Relaxed structures: SiSn

Films of SiSn with (10-11) faces were cut to different thicknesses. Hydrogen caps every broken bond. The in-plane lattice was held at the bulk's, and all atoms relaxed.

The (10-11) surface of SiSn (R-3m), 3.6 Å film, hydrogen-capped, relaxed in PBEsol (VASP):
10
Lattice="7.4727 0.0006 0 -1.1653 4.0066 0 0 0 16.9724" pbc="T T F"
H -0.188 1.337 6.357
H -0.607 2.777 6.357
H 2.974 3.038 6.638
Sn 6.121 3.953 7.352
Si 3.708 3.251 7.937
Si 3.765 1.095 9.036
Sn 1.352 0.393 9.62
H 4.499 1.308 10.334
H 0.607 1.569 10.616
H 0.188 3.008 10.616

The (10-11) surface of SiSn (R-3m), 7.1 Å film, hydrogen-capped, relaxed in PBEsol (VASP):
14
Lattice="7.4727 0.0006 0 -1.1653 4.0066 0 0 0 20.5358" pbc="T T F"
H -0.345 1.307 6.191
H -0.756 2.719 6.191
H 2.876 3.009 6.859
Sn 6.077 3.94 7.214
Si 3.726 3.256 8.084
Si 3.818 1.11 9.214
Sn 1.322 0.384 9.487
Sn -0.156 2.127 11.048
Si 4.821 1.402 11.322
Si 3.747 3.263 12.452
Sn 1.396 2.579 13.322
H 4.598 3.51 13.676
H 1.511 1.205 14.345
H 0.756 3.8 14.345

The (10-11) surface of SiSn (R-3m), 10.7 Å film, hydrogen-capped, relaxed in PBEsol (VASP):
18
Lattice="7.4727 0.0006 0 -1.1653 4.0066 0 0 0 24.0993" pbc="T T F"
H 7.011 1.28 6.103
H 6.604 2.68 6.103
H 2.835 2.997 7.045
Sn 6.036 3.928 7.14
Si 3.757 3.265 8.214
Si 3.843 1.118 9.341
Sn 1.326 0.386 9.375
Sn -0.193 2.117 10.924
Si 4.827 1.404 11.475
Si 3.812 3.281 12.624
Sn 1.359 2.568 13.175
Sn 1.006 0.292 14.724
Si 4.795 3.567 14.758
Si 4.882 1.42 15.885
Sn 2.603 0.757 16.96
H 5.804 1.688 17.055
H 2.035 2.005 17.996
H 1.628 3.406 17.996

The (10-11) surface of SiSn (R-3m), 14.3 Å film, hydrogen-capped, relaxed in PBEsol (VASP):
22
Lattice="7.4727 0.0006 0 -1.1653 4.0066 0 0 0 27.6628" pbc="T T F"
H 6.933 1.258 6.07
H 6.526 2.656 6.07
Sn 6.011 3.921 7.114
H 2.821 2.993 7.162
Si 3.777 3.271 8.302
Sn 1.33 0.387 9.325
Si 3.852 1.12 9.43
Sn -0.219 2.109 10.841
Si 4.844 1.409 11.572
Si 3.83 3.287 12.747
Sn 1.345 2.564 13.065
Sn 0.987 0.287 14.598
Si 4.809 3.571 14.916
Si 4.96 1.443 16.091
Sn 2.55 0.742 16.822
Si 5.952 1.731 18.233
Sn 1.002 2.464 18.337
Si 4.862 3.587 19.36
Sn 2.628 2.937 20.549
H 5.818 3.865 20.501
H 3.278 0.195 21.593
H 2.871 1.593 21.593
